Relaxed structures: Ge

Films of Ge with (0001) faces were cut to different thicknesses. Each has the bulk's composition, and bare surfaces. The in-plane lattice was held at the bulk's, and all atoms relaxed.

The (0001) surface of Ge (P63/mmc), 5.0 Å film, relaxed in PBEsol (Quantum ESPRESSO):
2
Lattice="2.9527 0 0 -1.4763 2.5571 0 0 0 15.4822" pbc="T T F"
Ge 1.476 0.852 6.621
Ge 0 0 8.861

The (0001) surface of Ge (P63/mmc), 7.4 Å film, relaxed in PBEsol (Quantum ESPRESSO):
3
Lattice="2.9527 0 0 -1.4763 2.5571 0 0 0 17.9643" pbc="T T F"
Ge 1.476 0.852 6.803
Ge 0 0 8.982
Ge 0 1.705 11.161

The (0001) surface of Ge (P63/mmc), 12.4 Å film, relaxed in PBEsol (Quantum ESPRESSO):
5
Lattice="2.9527 0 0 -1.4763 2.5571 0 0 0 22.9286" pbc="T T F"
Ge 1.476 0.852 6.752
Ge 0 0 9.002
Ge 0 1.705 11.464
Ge 0 0 13.927
Ge 1.476 0.852 16.177

The (0001) surface of Ge (P63/mmc), 17.4 Å film, relaxed in PBEsol (Quantum ESPRESSO):
7
Lattice="2.9527 0 0 -1.4763 2.5571 0 0 0 27.893" pbc="T T F"
Ge 1.476 0.852 6.855
Ge 0 0 9.084
Ge 0 1.705 11.532
Ge 0 0 13.946
Ge 1.476 0.852 16.361
Ge 0 0 18.809
Ge 0 1.705 21.038
